HgSiPH (P3m1)

The starting structure is a calculated one from the Alexandria database (agm005208832).

The geometry is from r2SCAN+rVV10 (VASP, 520 eV cutoff) under symmetry constraints. Single-point runs followed with the hybrid HSE06 (VASP). Values from rev-vdW-DF2 (Quantum ESPRESSO) follow a separate relaxation.

Computing times, on virtual CPUs of a shared Intel Xeon server
Method | k-points | One run
r2SCAN+rVV10 (VASP) | 9×9×4 | not given
rev-vdW-DF2 (Quantum ESPRESSO) | 9×9×4 | 3 min on 2 CPUs
MS2 (GPAW) | 9×9×4 | not given
MN15-L (VASP) | 9×9×4 | not given
HSE06 (VASP) | 5×5×2 | not given
RPA@r2SCAN (VASP) | n/a | not given
One run is the wall time to compute the 4-atom cell from scratch, at fixed geometry with those k-points, plus any analysis of its bands, orbitals and charges, which differs between methods. The RPA's time for a cell covers about twenty starts of its program, on the primitive cell and several k-meshes, which count as one run.

Spin-orbit coupling is left out of the properties listed below, though the crystal holds Hg. The formation energy's elemental references include orthorhombic P.

Property | r2SCAN+rVV10 | HSE06 | rev-vdW-DF2
Band gap (eV) | 1.27 | 1.38 | 1.30
Formation energy (eV/atom) | −0.040 | n/a | −0.034
Volume per atom (Å³) | 20.72 | n/a | 21.34
Bulk modulus (GPa) | n/a | n/a | 23
Harmonic-mean electron mass (m_e) | 0.215 | n/a | 0.226
Harmonic-mean hole mass (m_e) | 0.51 | n/a | 0.58

In r2SCAN+rVV10 the gap is indirect; the valence edge is mainly Hg s; the conduction edge is mainly Hg p. LDA in the program GPAW disagrees on the band gap, giving 0.75 eV. MS2 in the program GPAW disagrees on the band gap, giving 0.88 eV.

At 0 K, r2SCAN+rVV10 finds no imaginary vibration at the zone centre. The RPA's numerical error is about 5 meV per atom in a crystal with a clear gap and 15 in one without, or at times three times that, so it doesn't resolve smaller differences. In RPA@r2SCAN (VASP), at the r2SCAN+rVV10 geometry, this crystal's formation energy from the elements is −0.046 eV/atom.

The crystal is trigonal (P3m1). Its primitive cell in JSON:
{"lattice_angstrom": [[3.0006, -1.7445, 0.356], [3.0006, 1.7445, 0.356], [-0.926, 0.0, 7.8058]], "species": ["H", "Si", "P", "Hg"], "fractional": [[0.7897, 0.7897, 0.6904], [0.7897, 0.7897, 0.5008], [0.4564, 0.4564, 0.3758], [0.1231, 0.1231, 0.9834]]}

Si has 1 H at 1.49 and 3 P at 2.24 Å.